Relaxed structures: Ge3Si3N8

One point defect at a time was put into Ge3Si3N8: N vacancy (next to 1 Ge and 2 Si); Si-on-Ge antisite; Ge interstitial. The perfect cell has 28 atoms. Its lattice was held, and the atoms relaxed.

A neutral N vacancy (next to 1 Ge and 2 Si) in Ge3Si3N8 (P-6), 28-atom cell, spin-polarized, relaxed in PBEsol (GPAW):
27
Lattice="0 0 6.0126 3.9321 -6.8106 0 3.9321 6.8106 0" pbc="T T T"
N 6.322 -2.118 0.979
N 2.558 -0.269 0.979
Ge 5.69 1.343 0.979
Ge 2.324 1.581 0.979
N 4.042 2.291 0.979
Ge 4.153 4.119 0.979
N 5.481 0.124 2.439
N 1.271 2.001 2.45
Si 3.629 -4.034 2.519
N 3.905 -2.3 2.466
Si 5.536 -1.616 2.47
Si 2.556 -1.185 2.478
N 5.026 4.687 2.488
N 2.833 -4.479 3.985
N 6.309 -2.108 3.985
N 2.59 -0.274 3.985
Ge 5.356 1.112 3.985
Ge 2.2 1.556 3.985
N 3.898 2.258 3.985
Ge 4.144 4.081 3.985
Si 3.629 -4.034 5.452
N 3.905 -2.3 5.505
Si 5.536 -1.616 5.5
Si 2.556 -1.185 5.493
N 5.481 0.124 5.532
N 1.271 2.001 5.521
N 5.026 4.687 5.483

A neutral Si-on-Ge antisite in Ge3Si3N8 (P-6), 28-atom cell, relaxed in PBEsol (GPAW):
28
Lattice="0 0 6.0126 3.9321 -6.8106 0 3.9321 6.8106 0" pbc="T T T"
N 2.839 -4.514 0.979
N 6.362 -2.1 0.979
N 2.552 -0.277 0.979
Si 5.401 1.166 0.979
Ge 2.27 1.563 0.979
N 4.005 2.217 0.979
Ge 4.185 4.06 0.979
N 5.439 0.156 2.412
Si 3.668 -4.006 2.472
N 3.934 -2.275 2.471
Si 5.551 -1.599 2.467
Si 2.566 -1.193 2.48
N 1.302 2.034 2.47
N 5.046 4.659 2.483
N 2.888 -4.471 3.985
N 6.348 -2.023 3.985
N 2.573 -0.273 3.985
Ge 5.375 1.154 3.985
Ge 2.221 1.562 3.985
N 3.913 2.279 3.985
Ge 4.155 4.104 3.985
Si 3.668 -4.006 5.498
N 3.934 -2.275 5.499
Si 5.551 -1.599 5.504
Si 2.566 -1.193 5.491
N 1.302 2.034 5.501
N 5.046 4.659 5.487
N 5.439 0.156 5.558
